Relaxed structures: SrVBi2

Biaxial strain was applied to SrVBi2 in the (001) plane. Positive strain is tensile. Indices refer to the conventional cell of the ordered crystal (I4/mmm). The atoms and the rest of the lattice relaxed, so that the only stress is the imposed one.

SrVBi2 (I4/mmm), -0.5% biaxial strain in the (001) plane, spin-polarized, relaxed in PBEsol:
{"group": "I4/mmm", "cell": {"a": 4.523, "c": 22.548}, "sites": [["Bi", "4c", 0, 0.5, 0], ["Bi", "4e", 0, 0, 0.3239], ["Sr", "4e", 0, 0, 0.1175], ["V", "4d", 0, 0.5, 0.25]]}

SrVBi2 (I4/mmm), -1% biaxial strain in the (001) plane, spin-polarized, relaxed in PBEsol:
{"group": "I4/mmm", "cell": {"a": 4.5, "c": 22.673}, "sites": [["Bi", "4c", 0, 0.5, 0], ["Bi", "4e", 0, 0, 0.324], ["Sr", "4e", 0, 0, 0.1171], ["V", "4d", 0, 0.5, 0.25]]}

SrVBi2 (I4/mmm), -1.5% biaxial strain in the (001) plane, spin-polarized, relaxed in PBEsol:
{"group": "I4/mmm", "cell": {"a": 4.478, "c": 22.798}, "sites": [["Bi", "4c", 0, 0.5, 0], ["Bi", "4e", 0, 0, 0.3242], ["Sr", "4e", 0, 0, 0.1167], ["V", "4d", 0, 0.5, 0.25]]}

SrVBi2 (I4/mmm), -1.5% biaxial strain in the (001) plane, other dimensions held, spin-polarized, relaxed in PBEsol:
{"group": "I4/mmm", "cell": {"a": 4.478, "c": 22.42}, "sites": [["Bi", "4c", 0, 0.5, 0], ["Bi", "4e", 0, 0, 0.3249], ["Sr", "4e", 0, 0, 0.1174], ["V", "4d", 0, 0.5, 0.25]]}
